Relaxed structures: AlAs

One point defect at a time was put into AlAs: Al vacancy; As-on-Al antisite; As interstitial. The perfect cell has 54 atoms. Its lattice was held, and the atoms relaxed.

A neutral As-on-Al antisite in AlAs (F-43m), 54-atom cell, relaxed in PBE (VASP):
{"group": "F-43m", "cell": {"a": 17.197}, "sites": [["Al", "16e", 0.0833, 0.0833, 0.5833], ["Al", "16e", 0.0834, 0.4166, 0.5834], ["Al", "24g", 0.0834, 0.25, 0.75], ["Al", "48h", 0.0825, 0.0825, 0.2504], ["As", "4b", 0, 0, 0.5], ["As", "4c", 0.25, 0.25, 0.25], ["As", "16e", 0.1623, 0.1623, 0.1623], ["As", "16e", 0.1667, 0.1667, 0.8333], ["As", "24f", 0, 0, 0.1666], ["As", "48h", 0.0001, 0.1666, 0.6666]]}

A neutral As interstitial in AlAs (F-43m), 54-atom cell, relaxed in PBE (VASP):
{"group": "Imm2", "cell": {"a": 12.16, "b": 12.16, "c": 17.197}, "sites": [["Al", "2a", 0, 0, 0.0021], ["Al", "2a", 0, 0, 0.3352], ["Al", "2a", 0, 0, 0.6733], ["Al", "4c", 0.1673, 0.5, 0.834], ["Al", "4c", 0.1676, 0.5, 0.503], ["Al", "4c", 0.1864, 0.5, 0.1806], ["Al", "4d", 0, 0.3308, 0.9989], ["Al", "4d", 0, 0.333, 0.6688], ["Al", "4d", 0, 0.3332, 0.3386], ["Al", "8e", 0.1667, 0.1667, 0.1681], ["Al", "8e", 0.1672, 0.1654, 0.5028], ["Al", "8e", 0.1673, 0.1654, 0.8348], ["As", "2b", 0, 0.5, 0.4208], ["As", "2b", 0, 0.5, 0.7514], ["As", "4c", 0.1001, 0.5, 0.0557], ["As", "4c", 0.1563, 0, 0.588], ["As", "4c", 0.1659, 0, 0.2512], ["As", "4c", 0.1667, 0, 0.9189], ["As", "4d", 0, 0.1655, 0.4197], ["As", "4d", 0, 0.1674, 0.7531], ["As", "4d", 0, 0.1678, 0.0852], ["As", "8e", 0.1651, 0.3303, 0.2545], ["As", "8e", 0.1667, 0.3325, 0.5855], ["As", "8e", 0.1686, 0.3311, 0.9155]]}
